Relaxed structures: Hf2ZrIn3

The outermost plane of In on both faces of a (010) film of Hf2ZrIn3 was replaced by Ga, Cd or Sn. The film has 12 atoms in its cell. They relaxed, at the in-plane lattice that an earlier step gave it.

A (010) film of Hf2ZrIn3, about 13 Å thick ({110} on the underlying tetragonal axes), relaxed in PBEsol:
12
Lattice="4.3885 0 0 0 4.3691 0 0 0 23.9668" pbc="T T F"
In 2.194 2.185 6.406
Hf 0 0 6.59
In 2.194 0 8.676
Zr 0 2.185 8.731
Hf 0 0 10.911
In 2.194 2.185 10.895
In 2.194 0 13.072
Hf 0 2.185 13.056
Zr 0 0 15.236
In 2.194 2.185 15.29
Hf 0 2.185 17.377
In 2.194 0 17.561

A (010) film of Hf2ZrIn3, about 13 Å thick ({110} on the underlying tetragonal axes), with Ga for the outermost In, relaxed in PBEsol:
12
Lattice="4.3885 0 0 0 4.3691 0 0 0 24.155" pbc="T T F"
Hf 0 0 6.707
Ga 2.194 2.185 6.726
In 2.194 0 8.77
Zr 0 2.185 8.805
Hf 0 0 10.998
In 2.194 2.185 10.997
In 2.194 0 13.158
Hf 0 2.185 13.157
Zr 0 0 15.35
In 2.194 2.185 15.385
Ga 2.194 0 17.429
Hf 0 2.185 17.448

A (010) film of Hf2ZrIn3, about 13 Å thick ({110} on the underlying tetragonal axes), with Cd for the outermost In, relaxed in PBEsol:
12
Lattice="4.3885 0 0 0 4.3691 0 0 0 24.155" pbc="T T F"
Cd 2.194 2.185 6.582
Hf 0 0 6.715
In 2.194 0 8.765
Zr 0 2.185 8.827
Hf 0 0 10.999
In 2.194 2.185 10.992
In 2.194 0 13.163
Hf 0 2.185 13.156
Zr 0 0 15.328
In 2.194 2.185 15.39
Hf 0 2.185 17.44
Cd 2.194 0 17.573

A (010) film of Hf2ZrIn3, about 13 Å thick ({110} on the underlying tetragonal axes), with Sn for the outermost In, relaxed in PBEsol:
12
Lattice="4.3885 0 0 0 4.3691 0 0 0 24.155" pbc="T T F"
Sn 2.194 2.185 6.469
Hf 0 0 6.628
In 2.194 0 8.8
Zr 0 2.185 8.777
Hf 0 0 10.985
In 2.194 2.185 10.99
In 2.194 0 13.164
Hf 0 2.185 13.17
Zr 0 0 15.378
In 2.194 2.185 15.355
Hf 0 2.185 17.527
Sn 2.194 0 17.686
